Relaxed structures: Fe3PtNi4

One point defect at a time was put into Fe3PtNi4: Pt-on-Fe antisite; Ni vacancy (next to 6 Fe and 6 Ni); Pt vacancy. The perfect cell has 32 atoms. Its lattice was held, and the atoms relaxed.

A neutral Pt-on-Fe antisite in Fe3PtNi4 (R-3m), 32-atom cell, spin-polarized, relaxed in r2SCAN:
{"group": "C2/m", "cell": {"a": 10.245, "b": 10.222, "c": 7.236, "beta": 90.18}, "sites": [["Fe", "2c", 0, 0, 0.5], ["Fe", "4e", 0.25, 0.25, 0], ["Fe", "8j", 0.1243, 0.1261, 0.7517], ["Fe", "8j", 0.127, 0.374, 0.75], ["Ni", "2a", 0, 0, 0], ["Ni", "2b", 0, 0.5, 0], ["Ni", "4f", 0.25, 0.25, 0.5], ["Ni", "4h", 0, 0.2454, 0.5], ["Ni", "4i", 0.2499, 0, 0.0015], ["Ni", "8j", 0.125, 0.1253, 0.2488], ["Ni", "8j", 0.1294, 0.3744, 0.2459], ["Pt", "2d", 0, 0.5, 0.5], ["Pt", "4g", 0, 0.2508, 0], ["Pt", "4i", 0.244, 0, 0.5017]]}

A neutral Pt-on-Fe antisite in Fe3PtNi4 (R-3m), 32-atom cell, spin-polarized, relaxed in PBEsol:
{"group": "C2/m", "cell": {"a": 10.136, "b": 10.094, "c": 7.152, "beta": 90.33}, "sites": [["Fe", "2c", 0, 0, 0.5], ["Fe", "4e", 0.25, 0.25, 0], ["Fe", "8j", 0.1246, 0.1257, 0.7515], ["Fe", "8j", 0.128, 0.3726, 0.7521], ["Ni", "2a", 0, 0, 0], ["Ni", "2b", 0, 0.5, 0], ["Ni", "4f", 0.25, 0.25, 0.5], ["Ni", "4h", 0, 0.2454, 0.5], ["Ni", "4i", 0.2494, 0, 0.0019], ["Ni", "8j", 0.1246, 0.1251, 0.2485], ["Ni", "8j", 0.129, 0.3738, 0.2464], ["Pt", "2d", 0, 0.5, 0.5], ["Pt", "4g", 0, 0.2505, 0], ["Pt", "4i", 0.2441, 0, 0.5006]]}

A neutral Ni vacancy (next to 6 Fe and 6 Ni) in Fe3PtNi4 (R-3m), 32-atom cell, spin-polarized, relaxed in r2SCAN:
{"group": "R-3m", "cell": {"a": 10.222, "c": 12.561}, "sites": [["Fe", "18f", 0, 0.2452, 0], ["Fe", "18h", 0.084, 0.168, 0.6667], ["Ni", "9e", 0, 0.5, 0], ["Ni", "18g", 0, 0.2505, 0.5], ["Ni", "18h", 0.0844, 0.1688, 0.1685], ["Pt", "3b", 0, 0, 0.5], ["Pt", "9d", 0, 0.5, 0.5]]}

A neutral Ni vacancy (next to 6 Fe and 6 Ni) in Fe3PtNi4 (R-3m), 32-atom cell, spin-polarized, relaxed in PBEsol:
{"group": "R-3m", "cell": {"a": 10.094, "c": 12.439}, "sites": [["Fe", "18f", 0, 0.2462, 0], ["Fe", "18h", 0.0837, 0.1675, 0.6667], ["Ni", "9e", 0, 0.5, 0], ["Ni", "18g", 0, 0.2503, 0.5], ["Ni", "18h", 0.0841, 0.1683, 0.1669], ["Pt", "3b", 0, 0, 0.5], ["Pt", "9d", 0, 0.5, 0.5]]}

A neutral Pt vacancy in Fe3PtNi4 (R-3m), 32-atom cell, spin-polarized, relaxed in r2SCAN:
{"group": "R-3m", "cell": {"a": 10.222, "c": 12.561}, "sites": [["Fe", "18f", 0, 0.2508, 0], ["Fe", "18h", 0.0817, 0.1633, 0.6593], ["Ni", "3a", 0, 0, 0], ["Ni", "9e", 0, 0.5, 0], ["Ni", "18g", 0, 0.2443, 0.5], ["Ni", "18h", 0.0834, 0.1668, 0.1685], ["Pt", "9d", 0, 0.5, 0.5]]}

A neutral Pt vacancy in Fe3PtNi4 (R-3m), 32-atom cell, spin-polarized, relaxed in PBEsol:
{"group": "R-3m", "cell": {"a": 10.094, "c": 12.439}, "sites": [["Fe", "18f", 0, 0.2501, 0], ["Fe", "18h", 0.0815, 0.1631, 0.66], ["Ni", "3a", 0, 0, 0], ["Ni", "9e", 0, 0.5, 0], ["Ni", "18g", 0, 0.244, 0.5], ["Ni", "18h", 0.0836, 0.1673, 0.168], ["Pt", "9d", 0, 0.5, 0.5]]}
